Crystal record: MnGa2PO8 (Cmmm)

MnGa2PO8 was modelled from MnGa2SbO8 (Cmmm) by replacing Sb by P.

r2SCAN: meta-GGA DFT (our DFT code), gave the structure
PBEsol: plane-wave DFT (our DFT code), relaxed for itself
optB86b-vdW+U: plane-wave DFT (VASP; U = 4 eV on Mn d), at the r2SCAN geometry

Computing times, on virtual CPUs of a shared AMD EPYC server
Method | k-points | One run
r2SCAN (our DFT code) | 8×8×6 | 1.7 min on 1 CPU
r2SCAN (VASP) | 8×8×6 | not given
PBEsol (our DFT code) | 8×8×6 | 64 s on 1 CPU
optB86b-vdW+U (VASP) | 8×8×6 | not given
TM (VASP) | 8×8×6 | not given
HSE06 (our DFT code) | 8×8×6 | 66 s on 12 CPUs
PBEsol+DMFT (w2dynamics) | 8×8×6 | not given
One run is the wall time to compute the 12-atom cell from scratch, at fixed geometry with those k-points, plus any analysis of its bands, orbitals and charges, which differs between methods. DMFT's k-points and times are for primitive cells, which can have fewer atoms, and one run covers its bands and all the iterations of its loop.

r2SCAN tends to overstate a metal's moments. r2SCAN often misses the gap of magnetic compounds like this one. The formation energy's elemental references include antiferromagnetic fcc Mn and orthorhombic P. The density of states is a broadened average over interpolated bands, and can be 20% or more from the value at the Fermi level itself. Bulk MnGa2PO8 was computed with parallel spins. At its relaxed geometry under PBEsol, the lower of two antiparallel starts ends about 20 meV per magnetic atom higher, and no other order was tried.

Property | Method and value
Formation energy (eV/atom) | r2SCAN gives −1.866, PBEsol gives −1.760
Spin moment per atom (μB) | r2SCAN gives 0.18, PBEsol gives 0.18, optB86b-vdW+U gives 0.22
Volume per atom (Å³) | r2SCAN gives 9.14, PBEsol gives 9.13
Bulk modulus (GPa) | PBEsol gives 211
Density of states within 0.4 eV of E_F (states/eV per atom) | r2SCAN gives 0.34, PBEsol gives 0.32, optB86b-vdW+U gives 0.41
Shear modulus (GPa) | PBEsol gives 116

It has no band gap in r2SCAN, and the states at the Fermi level are mainly O p. Dynamical mean-field theory (PBEsol+DMFT in w2dynamics; U = 6.8 eV and J = 0.76 eV on Mn d; a static U of 8 eV on O p and 2 eV on P p) describes the paramagnet at 600 K. Such results depend on U and J, and some true Mott insulators stay metals. The paramagnet is a metal whose carriers scatter strongly off the large moments of Mn, so no mass enhancement is given. It has unscreened d moments of up to 2.5 μB.

At 0 K, PBEsol finds no imaginary vibration at the zone centre.

The crystal is orthorhombic, Cmmm (No. 65), with a = 6.094 Å, b = 6.371 Å, c = 5.650 Å. Its sites are O 4g (0.298, 0, 0), 4h (0.281, 0, 1/2), 8n (0, 0.179, 0.275); Mn 2a (0, 0, 0); Ga 4l (0, 1/2, 0.253); P 2d (0, 0, 1/2).